Relaxed structures: WAl4

In WAl4, one Al atom in 24 (site 5 of 7) was replaced by Fe, Co or Cu. All runs used one cell of 30 atoms, in which the atoms and the lattice relaxed.

WAl4 (P1), relaxed in r2SCAN:
30
Lattice="4.3614 0.0007 5.1215 -6.1242 0.0012 5.1309 2.6219 -8.8437 -0.0039" pbc="T T T"
Al 1.497 -6.635 0.962
Al 1.491 -1.359 1.553
Al 1.201 -4.137 2.114
Al -1.25 0 2.456
W 0.257 -6.432 3.401
W -2.365 -2.411 3.404
W 2.878 -2.412 3.4
Al -2.39 -6.752 3.981
Al 2.853 -6.752 3.976
Al 0.231 -2.091 3.982
Al -3.44 0 4.308
Al 1.803 0 4.303
Al -3.607 -4.415 4.726
Al -0.986 -4.428 4.724
Al 1.635 -4.415 4.721
Al 4.257 -4.428 4.72
W -0.886 0.001 5.127
W 4.357 0.001 5.123
Al 0.616 -6.634 6.088
Al -2.008 -2.207 6.091
Al 3.235 -2.207 6.086
Al -2.01 -7.48 6.677
Al 3.233 -7.481 6.672
Al 0.609 -1.358 6.679
Al -2.303 -4.704 7.243
Al 2.94 -4.704 7.238
Al 0.319 -4.136 7.24
Al -2.132 0.001 7.583
W -0.624 -6.431 8.528
Al -0.65 -2.09 9.108

WAl4 (P1), relaxed in PBEsol:
30
Lattice="4.3546 0.0002 5.1147 -6.1312 0.001 5.1383 2.6221 -8.841 -0.0069" pbc="T T T"
Al 1.467 -6.648 0.952
Al 1.474 -1.362 1.557
Al 1.225 -4.15 2.11
Al -1.243 0 2.464
W 0.256 -6.427 3.399
W -2.365 -2.413 3.405
W 2.878 -2.414 3.393
Al -2.392 -6.749 3.984
Al 2.851 -6.749 3.972
Al 0.229 -2.092 3.98
Al -3.442 0 4.315
Al 1.801 0 4.303
Al -3.611 -4.416 4.733
Al -0.989 -4.425 4.728
Al 1.632 -4.416 4.721
Al 4.254 -4.425 4.716
W -0.894 0.001 5.125
W 4.348 0 5.113
Al 0.579 -6.647 6.079
Al -2.044 -2.192 6.085
Al 3.199 -2.192 6.073
Al -2.035 -7.476 6.686
Al 3.208 -7.476 6.675
Al 0.585 -1.361 6.683
Al -2.285 -4.69 7.242
Al 2.958 -4.69 7.23
Al 0.337 -4.149 7.236
Al -2.131 0.001 7.59
W -0.632 -6.426 8.525
Al -0.659 -2.091 9.107

WAl4 (P1), relaxed in r2SCAN+rVV10:
30
Lattice="4.3562 0.0009 5.1136 -6.1125 0.0011 5.1194 2.6174 -8.829 -0.0031" pbc="T T T"
Al 1.499 -6.619 0.963
Al 1.493 -1.357 1.546
Al 1.191 -4.125 2.112
Al -1.246 0 2.449
W 0.258 -6.423 3.397
W -2.359 -2.406 3.399
W 2.875 -2.406 3.396
Al -2.385 -6.74 3.97
Al 2.849 -6.74 3.967
Al 0.232 -2.088 3.973
Al -3.434 0 4.295
Al 1.8 0 4.293
Al -3.6 -4.406 4.719
Al -0.982 -4.422 4.719
Al 1.635 -4.406 4.716
Al 4.252 -4.423 4.716
W -0.885 0.002 5.115
W 4.349 0.002 5.112
Al 0.621 -6.618 6.08
Al -1.998 -2.208 6.081
Al 3.236 -2.208 6.078
Al -2 -7.468 6.66
Al 3.234 -7.468 6.657
Al 0.615 -1.356 6.663
Al -2.304 -4.701 7.231
Al 2.93 -4.701 7.228
Al 0.313 -4.124 7.229
Al -2.124 0.001 7.566
W -0.62 -6.422 8.514
Al -0.647 -2.087 9.089

WAl4 (P1), relaxed in HSE06:
30
Lattice="4.354 0.0006 5.1259 -6.1364 0.001 5.1547 2.6229 -8.8613 -0.0085" pbc="T T T"
W 0.009 0.001 0.014
Al 1.449 -6.686 0.939
Al 1.462 -1.366 1.575
Al 1.247 -4.179 2.11
Al -1.244 0 2.481
W 0.249 -6.439 3.397
W -2.373 -2.423 3.404
W 2.872 -2.423 3.39
Al -2.395 -6.776 4.005
Al 2.85 -6.776 3.991
Al 0.227 -2.084 3.999
Al -3.436 0 4.335
Al 1.809 0 4.321
Al -3.615 -4.434 4.735
Al -0.992 -4.425 4.727
Al 1.63 -4.434 4.72
Al 4.254 -4.425 4.712
W -0.882 0.001 5.155
Al 0.558 -6.685 6.08
Al -2.066 -2.173 6.087
Al 3.179 -2.173 6.073
Al -2.051 -7.494 6.72
Al 3.194 -7.494 6.706
Al 0.571 -1.365 6.715
Al 2.978 -4.681 7.243
Al -2.268 -4.681 7.257
Al 0.356 -4.178 7.25
Al -2.135 0.001 7.622
W -0.642 -6.438 8.537
Al -0.664 -2.083 9.14

WAl4 (P1), relaxed in HISS:
30
Lattice="4.3407 0.0007 5.1105 -6.1149 0.0011 5.1368 2.6142 -8.8272 -0.008" pbc="T T T"
W 0.009 0.001 0.012
Al 1.452 -6.656 0.937
Al 1.461 -1.359 1.567
Al 1.236 -4.159 2.109
Al -1.243 0 2.466
W 0.248 -6.418 3.387
W -2.365 -2.409 3.394
W 2.863 -2.41 3.381
Al -2.386 -6.75 3.992
Al 2.842 -6.75 3.979
Al 0.227 -2.076 3.987
Al -3.428 0 4.317
Al 1.799 0 4.304
Al -3.601 -4.416 4.72
Al -0.986 -4.41 4.713
Al 1.627 -4.416 4.707
Al 4.241 -4.41 4.7
W -0.878 0.002 5.136
Al 0.565 -6.655 6.061
Al -2.05 -2.169 6.068
Al 3.178 -2.169 6.055
Al -2.039 -7.466 6.695
Al 3.188 -7.466 6.682
Al 0.573 -1.358 6.691
Al -2.265 -4.667 7.239
Al 2.962 -4.667 7.226
Al 0.349 -4.158 7.232
Al -2.13 0.001 7.59
W -0.639 -6.417 8.511
Al -0.66 -2.075 9.111

Fe substituting for Al (site 5 of 7) in WAl4 (P1), 1 in 24, spin-polarized, relaxed in r2SCAN:
30
Lattice="4.3716 -0.0783 5.1174 -6.0837 -0.0304 5.0803 2.6544 -8.8175 0.1096" pbc="T T T"
Al 1.508 -6.614 1.036
Al 1.2 -4.158 2.206
Al 1.399 -8.779 2.529
W 0.262 -6.391 3.477
W 2.891 -2.403 3.46
W -2.324 -2.328 3.52
Al 0.288 -2.097 3.84
Al 2.838 -6.773 4.092
Al -2.395 -6.709 4.098
Al -0.82 -8.75 4.311
Al 4.461 -8.82 4.419
Al 4.264 -4.457 4.785
Al -0.963 -4.426 4.771
Al 1.663 -4.408 4.817
Al -3.576 -4.347 4.82
W -0.936 -0.149 5.08
W 4.362 -0.127 5.111
Al 0.615 -6.693 6.136
Fe -1.745 -2.416 6.191
Al 3.37 -2.308 6.168
Al -4.288 -1.545 6.344
Al 0.713 -1.546 6.549
Al -1.979 -7.609 6.794
Al 3.23 -7.597 6.778
Al -2.26 -4.759 7.269
Al 2.953 -4.795 7.285
Al 0.347 -4.208 7.31
Al -2.084 -0.08 7.54
W -0.588 -6.462 8.577
Al -0.629 -2.169 8.873

Fe substituting for Al (site 5 of 7) in WAl4 (P1), 1 in 24, spin-polarized, relaxed in PBEsol:
30
Lattice="4.3637 -0.0856 5.1026 -6.0928 -0.0431 5.0826 2.6501 -8.7908 0.1219" pbc="T T T"
Al 1.476 -6.608 1.04
Al 1.22 -4.171 2.218
Al 1.395 -8.754 2.542
W 2.885 -2.403 3.445
W 0.254 -6.374 3.488
W -2.33 -2.322 3.536
Al 0.285 -2.088 3.797
Al 2.828 -6.755 4.107
Al -2.406 -6.684 4.122
Al -0.839 -8.727 4.315
Al 4.453 -8.803 4.426
Al -0.969 -4.401 4.788
Al 1.658 -4.399 4.827
Al 4.259 -4.445 4.791
Al -3.582 -4.32 4.851
W -0.957 -0.167 5.07
W 4.353 -0.138 5.088
Al 0.57 -6.699 6.139
Fe -1.754 -2.422 6.174
Al 3.332 -2.299 6.153
Al -4.285 -1.576 6.315
Al 0.671 -1.573 6.54
Al -2.01 -7.612 6.817
Al 3.196 -7.588 6.785
Al 2.966 -4.784 7.279
Al -2.241 -4.734 7.274
Al 0.367 -4.223 7.317
Al -2.089 -0.118 7.523
W -0.603 -6.456 8.579
Al -0.653 -2.185 8.834

Fe substituting for Al (site 5 of 7) in WAl4 (P1), 1 in 24, spin-polarized, relaxed in r2SCAN+rVV10:
30
Lattice="4.3674 -0.0803 5.1097 -6.0722 -0.0304 5.0678 2.6522 -8.8049 0.1128" pbc="T T T"
Al 1.509 -6.602 1.039
Al 1.196 -4.152 2.207
Al 1.398 -8.766 2.526
W 0.263 -6.382 3.474
W 2.889 -2.398 3.459
W -2.32 -2.322 3.519
Al 0.289 -2.093 3.825
Al 2.835 -6.762 4.089
Al -2.39 -6.698 4.094
Al -0.818 -8.734 4.3
Al 4.456 -8.806 4.414
Al 4.26 -4.452 4.781
Al -0.96 -4.42 4.766
Al 1.662 -4.398 4.816
Al -3.569 -4.337 4.814
W -0.936 -0.152 5.069
W 4.355 -0.132 5.102
Al 0.618 -6.681 6.128
Fe -1.733 -2.417 6.186
Al 3.379 -2.312 6.165
Al -4.265 -1.552 6.315
Al 0.729 -1.55 6.525
Al -1.97 -7.606 6.783
Al 3.231 -7.59 6.767
Al -2.258 -4.759 7.256
Al 2.946 -4.795 7.276
Al 0.345 -4.201 7.299
Al -2.078 -0.078 7.523
W -0.583 -6.455 8.564
Al -0.624 -2.164 8.842

Fe substituting for Al (site 5 of 7) in WAl4 (P1), 1 in 24, spin-polarized, relaxed in HSE06:
30
Lattice="4.3518 -0.0644 5.1288 -6.1167 -0.0171 5.1435 2.6567 -8.8448 0.0732" pbc="T T T"
W 0.005 -0.031 0.01
Al 1.468 -6.667 0.988
Al 1.61 -1.422 1.461
Al 1.242 -4.176 2.178
Al 1.407 -8.805 2.523
W 0.263 -6.414 3.457
W -2.333 -2.352 3.472
W 2.874 -2.416 3.455
Al 0.273 -2.116 3.958
Al -2.392 -6.759 4.083
Al 2.847 -6.798 4.077
Al 4.461 -8.85 4.401
Al -0.809 -8.816 4.363
Al -0.976 -4.451 4.761
Al 4.26 -4.455 4.784
Al -3.585 -4.392 4.797
Al 1.659 -4.449 4.786
W -0.928 -0.117 5.119
Al 0.574 -6.734 6.13
Al 3.243 -2.253 6.136
Fe -1.865 -2.38 6.173
Al 0.594 -1.482 6.67
Al 3.199 -7.586 6.785
Al -2.029 -7.535 6.805
Al 2.984 -4.759 7.277
Al -2.246 -4.713 7.319
Al 0.365 -4.222 7.305
Al -2.126 -0.07 7.609
W -0.615 -6.454 8.595
Al -0.659 -2.16 9.043

Fe substituting for Al (site 5 of 7) in WAl4 (P1), 1 in 24, spin-polarized, relaxed in HISS:
30
Lattice="4.3328 -0.063 5.1167 -6.099 -0.016 5.139 2.6473 -8.8197 0.0692" pbc="T T T"
W 0.003 -0.034 0.007
Al 1.465 -6.646 0.98
Al 1.594 -1.409 1.477
Al 1.235 -4.158 2.175
Al 1.399 -8.777 2.506
W 0.262 -6.399 3.446
W 2.86 -2.403 3.458
W -2.327 -2.34 3.457
Al 0.268 -2.113 3.965
Al 2.837 -6.777 4.061
Al -2.384 -6.742 4.073
Al -0.812 -8.79 4.354
Al 4.435 -8.822 4.384
Al -0.975 -4.443 4.747
Al -3.573 -4.385 4.784
Al 1.651 -4.438 4.774
Al 4.245 -4.445 4.773
W -0.925 -0.108 5.102
Al 0.57 -6.712 6.114
Al 3.228 -2.251 6.122
Fe -1.861 -2.377 6.175
Al 0.585 -1.461 6.662
Al 3.184 -7.556 6.763
Al -2.026 -7.513 6.788
Al -2.247 -4.707 7.314
Al 2.966 -4.746 7.263
Al 0.355 -4.209 7.29
Al -2.126 -0.063 7.592
W -0.619 -6.439 8.577
Al -0.657 -2.157 9.043

Co substituting for Al (site 5 of 7) in WAl4 (P1), 1 in 24, relaxed in r2SCAN:
30
Lattice="4.3661 -0.1124 5.1095 -6.0668 -0.0588 5.0642 2.6545 -8.7763 0.1666" pbc="T T T"
Al 1.504 -6.573 1.078
Al 1.187 -4.145 2.237
Al 1.376 -8.722 2.553
W 0.245 -6.351 3.519
W 2.882 -2.401 3.506
W -2.309 -2.27 3.599
Al 0.305 -2.079 3.753
Al 2.81 -6.769 4.126
Al -2.411 -6.661 4.179
Al -0.859 -8.68 4.298
Al 4.442 -8.782 4.51
Al 4.246 -4.475 4.822
Al -0.981 -4.364 4.794
Al 1.66 -4.4 4.849
Al -3.576 -4.316 4.858
W -0.991 -0.215 5.033
W 4.34 -0.19 5.087
Al 0.572 -6.695 6.167
Al 3.391 -2.35 6.201
Al -4.009 -1.667 6.154
Co -1.517 -2.57 6.343
Al 0.713 -1.61 6.515
Al 3.186 -7.606 6.814
Al -1.976 -7.706 6.86
Al -2.255 -4.768 7.287
Al 2.927 -4.821 7.314
Al 0.314 -4.216 7.331
Al -2.03 -0.157 7.506
W -0.598 -6.486 8.599
Al -0.631 -2.218 8.78

Co substituting for Al (site 5 of 7) in WAl4 (P1), 1 in 24, relaxed in PBEsol:
30
Lattice="4.3543 -0.1133 5.0981 -6.0805 -0.0661 5.0785 2.6492 -8.7664 0.1664" pbc="T T T"
Al 1.476 -6.578 1.073
Al 1.203 -4.159 2.239
Al 1.374 -8.712 2.558
W 0.238 -6.349 3.522
W 2.878 -2.4 3.495
W -2.313 -2.268 3.596
Al 0.302 -2.062 3.708
Al 2.802 -6.76 4.135
Al -2.416 -6.653 4.198
Al -0.869 -8.679 4.317
Al 4.433 -8.777 4.507
Al 4.24 -4.465 4.82
Al -0.983 -4.342 4.798
Al 1.648 -4.396 4.851
Al -3.58 -4.305 4.875
W -1.002 -0.22 5.028
W 4.33 -0.193 5.071
Al 0.528 -6.708 6.162
Al 3.342 -2.339 6.185
Al -4.061 -1.668 6.182
Co -1.58 -2.572 6.367
Al 0.669 -1.624 6.511
Al 3.154 -7.605 6.818
Al -2.009 -7.706 6.882
Al -2.254 -4.774 7.295
Al 2.928 -4.816 7.305
Al 0.318 -4.227 7.332
Al -2.042 -0.174 7.501
W -0.615 -6.485 8.604
Al -0.65 -2.227 8.78

Co substituting for Al (site 5 of 7) in WAl4 (P1), 1 in 24, relaxed in r2SCAN+rVV10:
30
Lattice="4.3606 -0.113 5.1018 -6.0567 -0.0571 5.0545 2.6525 -8.7624 0.1665" pbc="T T T"
Al 1.505 -6.56 1.078
Al 1.185 -4.137 2.234
Al 1.376 -8.708 2.549
W 0.247 -6.341 3.514
W 2.879 -2.395 3.503
W -2.305 -2.267 3.592
Al 0.305 -2.075 3.743
Al 2.808 -6.756 4.119
Al -2.405 -6.648 4.173
Al -0.857 -8.666 4.29
Al 4.436 -8.767 4.501
Al 4.243 -4.469 4.816
Al -0.976 -4.356 4.788
Al 1.66 -4.391 4.843
Al -3.568 -4.305 4.852
W -0.991 -0.215 5.024
W 4.331 -0.193 5.078
Al -4.001 -1.663 6.143
Al 0.576 -6.682 6.158
Al 3.392 -2.351 6.194
Co -1.514 -2.563 6.328
Al 0.72 -1.611 6.498
Al -1.969 -7.693 6.847
Al 3.185 -7.595 6.802
Al -2.252 -4.762 7.274
Al 2.922 -4.818 7.304
Al 0.315 -4.208 7.319
Al -2.027 -0.154 7.492
W -0.593 -6.476 8.586
Al -0.627 -2.213 8.762

Co substituting for Al (site 5 of 7) in WAl4 (P1), 1 in 24, relaxed in HSE06:
30
Lattice="4.3639 -0.1033 5.1168 -6.0797 -0.0656 5.0849 2.6436 -8.775 0.1594" pbc="T T T"
Al 1.459 -6.595 1.055
Al 1.215 -4.172 2.23
Al 1.372 -8.714 2.559
W 0.223 -6.345 3.524
W 2.875 -2.422 3.491
W -2.311 -2.256 3.621
Al 0.318 -2.057 3.71
Al 2.801 -6.779 4.143
Al -2.437 -6.665 4.192
Al -0.883 -8.678 4.321
Al 4.459 -8.795 4.513
Al 4.236 -4.464 4.817
Al 1.654 -4.414 4.845
Al -1.007 -4.349 4.799
Al -3.603 -4.339 4.863
W -1.002 -0.249 5.048
W 4.363 -0.164 5.119
Al 0.513 -6.72 6.169
Al 3.361 -2.313 6.174
Al -4.053 -1.656 6.212
Co -1.51 -2.549 6.357
Al 0.684 -1.613 6.556
Al 3.153 -7.603 6.832
Al -2.024 -7.683 6.895
Al 2.955 -4.789 7.304
Al -2.244 -4.746 7.291
Al 0.331 -4.233 7.356
Al -2.053 -0.151 7.562
W -0.627 -6.488 8.606
Al -0.655 -2.213 8.833

Co substituting for Al (site 5 of 7) in WAl4 (P1), 1 in 24, relaxed in HISS:
30
Lattice="4.3485 -0.1075 5.1031 -6.0631 -0.0554 5.0755 2.6477 -8.7498 0.1552" pbc="T T T"
Al 1.465 -6.575 1.052
Al 1.224 -4.163 2.234
Al 1.371 -8.687 2.543
W 0.229 -6.331 3.518
W 2.856 -2.41 3.505
W -2.305 -2.245 3.608
Al 0.313 -2.052 3.699
Al 2.799 -6.75 4.124
Al -2.427 -6.649 4.168
Al -0.878 -8.651 4.319
Al 4.448 -8.762 4.482
Al 4.227 -4.454 4.805
Al 1.654 -4.403 4.837
Al -1.001 -4.35 4.794
Al -3.587 -4.323 4.853
W -1.013 -0.256 5.033
W 4.34 -0.17 5.108
Al 0.518 -6.698 6.16
Al 3.371 -2.318 6.163
Al -4.048 -1.641 6.22
Co -1.475 -2.52 6.3
Al 0.711 -1.61 6.522
Al 3.154 -7.584 6.81
Al -2.015 -7.635 6.87
Al 2.956 -4.78 7.289
Al -2.225 -4.692 7.278
Al 0.345 -4.225 7.339
Al -2.079 -0.146 7.551
W -0.623 -6.461 8.589
Al -0.658 -2.2 8.805

Cu substituting for Al (site 5 of 7) in WAl4 (P1), 1 in 24, relaxed in r2SCAN:
30
Lattice="4.3516 -0.1185 5.1078 -6.0842 -0.0376 5.0952 2.6779 -8.8158 0.1493" pbc="T T T"
Al 1.5 -6.608 1.059
Al 1.234 -4.171 2.251
Al 1.397 -8.752 2.538
W 0.255 -6.394 3.516
W 2.864 -2.39 3.576
W -2.311 -2.282 3.552
Al 0.292 -2.084 3.729
Al 2.818 -6.779 4.118
Al -2.4 -6.69 4.161
Al 4.44 -8.797 4.45
Al -0.839 -8.728 4.36
Al 4.247 -4.484 4.808
Al -0.969 -4.385 4.808
Al 1.642 -4.419 4.877
Al -3.57 -4.331 4.88
W -0.99 -0.21 5.025
W 4.315 -0.199 5.085
Al 0.576 -6.742 6.161
Al 3.42 -2.377 6.228
Cu -1.666 -2.496 6.332
Al -4.156 -1.613 6.304
Al 0.779 -1.645 6.429
Al 3.188 -7.678 6.826
Al -1.984 -7.667 6.853
Al 2.964 -4.853 7.311
Al -2.253 -4.762 7.303
Al 0.374 -4.272 7.349
Al -2.109 -0.117 7.524
W -0.606 -6.479 8.617
Al -0.632 -2.214 8.836

Cu substituting for Al (site 5 of 7) in WAl4 (P1), 1 in 24, relaxed in PBEsol:
30
Lattice="4.3355 -0.1144 5.0963 -6.1139 -0.0423 5.1281 2.6735 -8.7975 0.1376" pbc="T T T"
Al 1.474 -6.611 1.04
Al 1.261 -4.186 2.247
Al 1.398 -8.738 2.536
W 0.249 -6.39 3.515
W 2.861 -2.392 3.55
W -2.319 -2.286 3.536
Al 0.282 -2.099 3.753
Al 2.815 -6.763 4.111
Al -2.409 -6.682 4.167
Al 4.428 -8.794 4.431
Al -0.855 -8.734 4.379
Al 4.242 -4.469 4.803
Al -0.983 -4.37 4.828
Al 1.63 -4.419 4.871
Al -3.584 -4.32 4.9
W -0.999 -0.204 5.026
W 4.303 -0.197 5.066
Al 0.53 -6.748 6.156
Al 3.331 -2.349 6.205
Cu -1.788 -2.453 6.319
Al -4.292 -1.586 6.402
Al 0.672 -1.622 6.489
Al 3.154 -7.646 6.817
Al -2.035 -7.626 6.866
Al 2.976 -4.825 7.305
Al -2.248 -4.732 7.323
Al 0.388 -4.285 7.353
Al -2.137 -0.134 7.532
W -0.632 -6.468 8.626
Al -0.665 -2.228 8.878

Cu substituting for Al (site 5 of 7) in WAl4 (P1), 1 in 24, relaxed in r2SCAN+rVV10:
30
Lattice="4.3473 -0.1186 5.1 -6.0722 -0.0366 5.0824 2.6748 -8.8027 0.1499" pbc="T T T"
Al 1.501 -6.596 1.06
Al 1.23 -4.162 2.248
Al 1.397 -8.74 2.534
W 0.257 -6.384 3.51
W -2.306 -2.279 3.548
W 2.861 -2.384 3.573
Al 0.293 -2.078 3.717
Al 2.815 -6.767 4.112
Al -2.394 -6.677 4.154
Al -0.837 -8.713 4.347
Al 4.434 -8.782 4.442
Al 4.243 -4.479 4.802
Al -0.965 -4.378 4.8
Al 1.642 -4.409 4.871
Al -3.563 -4.321 4.871
W -0.989 -0.21 5.015
W 4.308 -0.201 5.076
Al 0.58 -6.727 6.15
Al 3.423 -2.377 6.221
Cu -1.655 -2.493 6.321
Al -4.136 -1.614 6.281
Al 0.789 -1.646 6.409
Al -1.976 -7.66 6.839
Al 3.187 -7.667 6.813
Al -2.25 -4.759 7.287
Al 2.959 -4.849 7.299
Al 0.373 -4.263 7.336
Al -2.101 -0.114 7.508
W -0.6 -6.469 8.601
Al -0.627 -2.209 8.813

Cu substituting for Al (site 5 of 7) in WAl4 (P1), 1 in 24, relaxed in HSE06:
30
Lattice="4.3258 -0.1116 5.1042 -6.1285 -0.0378 5.1601 2.6756 -8.8274 0.1254" pbc="T T T"
Al 1.458 -6.648 1.018
Al 1.272 -4.207 2.237
Al 1.403 -8.759 2.529
W 0.243 -6.41 3.51
W 2.843 -2.416 3.541
W -2.316 -2.274 3.553
Al 0.286 -2.121 3.8
Al 2.815 -6.796 4.104
Al -2.419 -6.715 4.158
Al -0.866 -8.758 4.402
Al 4.438 -8.833 4.421
Al 4.235 -4.476 4.805
Al -0.994 -4.405 4.836
Al -3.592 -4.357 4.907
Al 1.624 -4.449 4.866
W -1.009 -0.216 5.03
W 4.316 -0.174 5.094
Al 0.512 -6.789 6.16
Al 3.297 -2.327 6.186
Cu -1.834 -2.456 6.327
Al 0.635 -1.607 6.545
Al -4.365 -1.54 6.506
Al 3.14 -7.663 6.824
Al -2.058 -7.603 6.881
Al 2.988 -4.814 7.308
Al -2.247 -4.719 7.357
Al 0.395 -4.308 7.368
Al -2.156 -0.137 7.581
W -0.655 -6.483 8.639
Al -0.686 -2.229 8.967

Cu substituting for Al (site 5 of 7) in WAl4 (P1), 1 in 24, relaxed in HISS:
30
Lattice="4.3149 -0.1155 5.0893 -6.1062 -0.039 5.1391 2.6697 -8.7976 0.1318" pbc="T T T"
Al 1.459 -6.621 1.022
Al 1.265 -4.194 2.241
Al 1.398 -8.726 2.522
W 0.24 -6.387 3.506
W 2.832 -2.408 3.536
W -2.306 -2.259 3.553
Al 0.288 -2.103 3.763
Al 2.805 -6.775 4.097
Al -2.413 -6.691 4.152
Al 4.427 -8.801 4.411
Al -0.867 -8.721 4.387
Al 4.225 -4.465 4.795
Al -0.987 -4.392 4.825
Al 1.622 -4.43 4.86
Al -3.58 -4.342 4.9
W -1.012 -0.225 5.007
W 4.306 -0.178 5.081
Al 0.513 -6.766 6.146
Al 3.309 -2.328 6.169
Cu -1.806 -2.465 6.315
Al 0.658 -1.621 6.499
Al -4.32 -1.549 6.458
Al 3.134 -7.648 6.809
Al -2.046 -7.589 6.865
Al 2.978 -4.806 7.293
Al -2.244 -4.713 7.339
Al 0.392 -4.296 7.356
Al -2.144 -0.138 7.557
W -0.652 -6.465 8.615
Al -0.681 -2.222 8.924
